Relaxed structures: HgPNI2

In HgPNI2, every P atom was replaced by As or Sb. Each began in the structure of HgPNI2, and the atoms and the lattice relaxed within its symmetry.

HgPNI2 (Amm2), unstable to distortion according to a learned potential, relaxed in rev-vdW-DF2 (Quantum ESPRESSO) (doubtful):
{"group": "Amm2", "cell": {"a": 4.017, "b": 11.155, "c": 7.122}, "sites": [["Hg", "2a", 0, 0, 0.1002], ["I", "4e", 0.5, 0.1725, 0.2636], ["N", "2a", 0, 0, 0.7915], ["P", "2a", 0, 0, 0.581]]}

HgAsNI2 (Amm2), held on the lattice of HgPNI2, relaxed in rev-vdW-DF2 (Quantum ESPRESSO) (doubtful):
{"group": "Amm2", "cell": {"a": 4.017, "b": 11.155, "c": 7.122}, "sites": [["As", "2a", 0, 0, 0.567], ["Hg", "2a", 0, 0, 0.0985], ["I", "4e", 0.5, 0.1735, 0.2679], ["N", "2a", 0, 0, 0.7986]]}
